Y3InN (Pm-3m)

This crystal was derived from Nd3InN (Pm-3m) by replacing Nd by Y.

The geometry is from PBEsol (VASP, 520 eV cutoff) under symmetry constraints. Values from the machine-learned potential MACE-MPA-0 and r2SCAN (VASP) follow a separate relaxation.

Computing times, on virtual CPUs of a shared AMD EPYC server
Method | k-points | One run
PBEsol (VASP) | 7×7×7 | 52 s on 1 CPU
r2SCAN (VASP) | 7×7×7 | 55 s on 2 CPUs
MACE-MPA-0 | n/a | under 1 s on 1 CPU
One run is the wall time to compute the 5-atom cell from scratch, at fixed geometry with those k-points, plus any analysis of its bands, orbitals and charges, which differs between methods.

The density of states is a broadened average over interpolated bands, and can be 20% or more from the value at the Fermi level itself.

Property | PBEsol | MACE-MPA-0 | r2SCAN
Formation energy (eV/atom) | −1.140 | −1.043 | n/a
Volume per atom (Å³) | 21.57 | 22.63 | 22.25
Bulk modulus (GPa) | n/a | 84 | n/a
Density of states at E_F (states/eV per atom) | 0.38 | n/a | 0.39
Highest phonon at Γ (cm⁻¹) | 419 | 300 | 408

It has no band gap in PBEsol, and the states at the Fermi level are mainly Y d.

At 0 K, PBEsol finds no imaginary vibration at the zone centre.

The crystal is cubic (Pm-3m). Its primitive cell in POSCAR format:
Y3InN
1.0
4.7598 0 0
0 4.7598 0
0 0 4.7598
N In Y
1 1 3
Direct
0.5 0.5 0.5
0 0 0
0.5 0.5 0
0 0.5 0.5
0.5 0 0.5